Trigonal Nb2Mo6CN7 from first principles

The starting structure is that of MoN (P6_3/mmc), with 1/4 of the Mo replaced by Nb and 1/8 of the N replaced by C in one ordered arrangement.

The geometry is from r2SCAN (our DFT code, 500 eV cutoff) under symmetry constraints. Single-point runs followed with the hybrid HSE06 (our DFT code). Values from PBEsol (our DFT code) and the machine-learned potential PET-OMat-S follow a separate relaxation.

Computing times, on virtual CPUs of a shared AMD EPYC server
Method | k-points | One run
r2SCAN (our DFT code) | 12×12×1 | 50 s on 1 CPU
r2SCAN (VASP) | 12×12×1 | not given
PBEsol (our DFT code) | 12×12×1 | 28 s on 1 CPU
mBEEF (VASP) | 12×12×1 | not given
r2SCAN+rVV10 (VASP) | 12×12×1 | not given
HSE06 (our DFT code) | 11×11×1 | 52 s on 4 CPUs
PET-OMat-S | n/a | under 1 s on 1 CPU
One run is the wall time to compute the 16-atom cell from scratch, at fixed geometry with those k-points, plus any analysis of its bands, orbitals and charges, which differs between methods.

The formation energy's elemental references include diamond-cubic C. HSE06 tends to make a metal's bands too wide and its moments too large, so a GGA is often nearer to measurement. The density of states is a broadened average over interpolated bands, and can be 20% or more from the value at the Fermi level itself.

Property | r2SCAN | PBEsol | PET-OMat-S | HSE06
Formation energy (eV/atom) | −0.660 | −0.724 | −0.601 | n/a
Bulk modulus (GPa) | n/a | 368 | 341 | n/a
Density of states within 0.4 eV of E_F (states/eV per atom) | 0.31 | 0.32 | n/a | 0.26
Shear modulus (GPa) | n/a | 247 | 219 | n/a

At 0 K, PBEsol finds no imaginary vibration at the zone centre, though PET-OMat-S finds it unstable, with imaginary vibration in a supercell of 64 atoms (down to 41i cm⁻¹).

The crystal is trigonal (P3m1). Its primitive cell in fractional coordinates:
a, b, c = 2.882, 2.882, 22.802 Å; α, β, γ = 90°, 90°, 120°
C 0.3333 0.6667 0.565
N 0.3333 0.6667 0.184
N 0.6667 0.3333 0.3117
N 0.6667 0.3333 0.4373
N 0.3333 0.6667 0.0658
N 0.3333 0.6667 0.6854
N 0.6667 0.3333 0.8124
N 0.6667 0.3333 0.9378
Nb 0 0 0.375
Nb 0 0 0.875
Mo 0 0 0.125
Mo 0 0 0.2495
Mo 0 0 0.0005
Mo 0 0 0.6246
Mo 0 0 0.7494
Mo 0 0 0.5013